Orthorhombic AuCdSn8 from first principles

The starting structure is that of AuSn4 (Aea2), with 1/2 of the Au replaced by Cd in one ordered arrangement.

Method
We optimised the atoms and lattice with plane-wave PBEsol in VASP, keeping the symmetry. For comparison we relaxed it with the machine-learned potential MACE-MPA-0.

Computing times, on virtual CPUs of a shared server
Method | k-points | One run
PBEsol (VASP) | 5×5×5 | 3.1 min on 2 CPUs
MACE-MPA-0 | n/a | under 1 s on 1 CPU
One run is the wall time to compute the 10-atom cell from scratch, at fixed geometry with those k-points, plus any analysis of its bands, orbitals and charges, which differs between methods.

The density of states is a broadened average over interpolated bands, and can be 20% or more from the value at the Fermi level itself. PBEsol: This metal's phonons change too much with the k-mesh or smearing to give.

Structure
data_AuCdSn8
_symmetry_space_group_name_H-M 'C222'
_symmetry_Int_Tables_number 21
_cell_length_a 6.612
_cell_length_b 11.797
_cell_length_c 6.589
_cell_angle_alpha 90
_cell_angle_beta 90
_cell_angle_gamma 90
loop_
_atom_site_label
_atom_site_fract_x
_atom_site_fract_y
_atom_site_fract_z
Cd1 0 0.5 0.5
Sn1 0.3333 0.1318 0.1582
Sn2 0.1514 0.1344 0.6731
Au1 0 0 0

Stability
At 0 K, PBEsol finds it unstable against strain.

Properties
Property | Method and value
Formation energy (eV/atom) | PBEsol gives −0.049, MACE-MPA-0 gives 0.001
Volume per atom (Å³) | PBEsol gives 25.70, MACE-MPA-0 gives 27.15
Density of states at E_F (states/eV per atom) | PBEsol gives 0.35

It has no band gap in PBEsol. With 7×7×6 k-points in place of 5×5×5, PBEsol gives a density of states at E_F of 0.45 states/eV per atom.